Relaxed structures: ScAu3

One point defect at a time was put into ScAu3: Au-on-Sc antisite; Au vacancy. The perfect cell has 24 atoms. Its lattice was held, and the atoms relaxed.

A neutral Au-on-Sc antisite in ScAu3 (P63/mmc), 24-atom cell, relaxed in r2SCAN (VASP):
{"group": "R32", "cell": {"a": 10.286, "c": 14.252}, "sites": [["Au", "3a", 0, 0, 0], ["Au", "9d", 0, 0.5049, 0], ["Au", "9e", 0, 0.8342, 0.5], ["Au", "18f", 0.0018, 0.8343, 0.8349], ["Au", "18f", 0.0058, 0.4996, 0.3338], ["Sc", "6c", 0, 0, 0.3317], ["Sc", "9e", 0, 0.3296, 0.5]]}

A neutral Au-on-Sc antisite in ScAu3 (P63/mmc), 24-atom cell, relaxed in PBE (Quantum ESPRESSO):
{"group": "R32", "cell": {"a": 10.338, "c": 14.376}, "sites": [["Au", "3b", 0, 0, 0.5], ["Au", "9d", 0, 0.8346, 0], ["Au", "9e", 0, 0.5036, 0.5], ["Au", "18f", 0.0012, 0.8341, 0.3346], ["Au", "18f", 0.0057, 0.4999, 0.8338], ["Sc", "6c", 0, 0, 0.1682], ["Sc", "9d", 0, 0.3302, 0]]}

A neutral Au vacancy in ScAu3 (P63/mmc), 24-atom cell, relaxed in r2SCAN (VASP):
23
Lattice="-2.9694 -5.1432 4.7506 5.9388 0 4.7506 -2.9694 5.1432 4.7506" pbc="T T T"
Au -1.457 0.892 3.522
Au 1.422 0.869 3.524
Au -0.022 -1.708 3.583
Sc -0.033 -3.463 5.949
Au 1.475 -0.866 5.946
Au 4.482 -0.815 5.928
Sc -2.969 1.709 5.938
Au -0.006 1.721 5.94
Sc 3.002 1.68 5.927
Au -1.513 4.328 5.949
Au -1.509 -0.909 5.957
Au 0 -1.78 8.314
Sc -2.979 -1.698 8.313
Sc 2.979 -1.698 8.314
Au -1.473 0.858 8.313
Au 1.473 0.858 8.314
Au 2.991 3.435 8.294
Sc 0 3.451 8.314
Au 1.548 -4.274 8.352
Au -4.482 0.892 8.355
Au -1.475 -0.866 10.681
Au 1.509 -0.909 10.67
Au 0.006 1.721 10.687

A neutral Au vacancy in ScAu3 (P63/mmc), 24-atom cell, relaxed in PBE (Quantum ESPRESSO):
23
Lattice="-2.9844 -5.1691 4.7921 5.9687 0 4.7921 -2.9844 5.1691 4.7921" pbc="T T T"
Au -1.463 0.896 3.549
Au -0.022 -1.721 3.612
Au 1.441 0.877 3.553
Sc -0.028 -3.476 6.001
Au -1.523 -0.919 6.006
Au 1.485 -0.87 5.995
Au 4.497 -0.826 5.979
Sc -2.984 1.718 5.99
Au -0.004 1.729 5.991
Sc 3.013 1.693 5.98
Au -1.513 4.344 6.002
Au 1.544 -4.292 8.428
Au 0 -1.777 8.386
Sc -2.993 -1.706 8.39
Sc 2.993 -1.706 8.383
Au -4.506 0.896 8.432
Au -1.488 0.865 8.384
Au 1.488 0.865 8.388
Au 3.007 3.448 8.369
Sc 0 3.464 8.386
Au -1.485 -0.87 10.777
Au 1.523 -0.919 10.766
Au 0.004 1.729 10.782
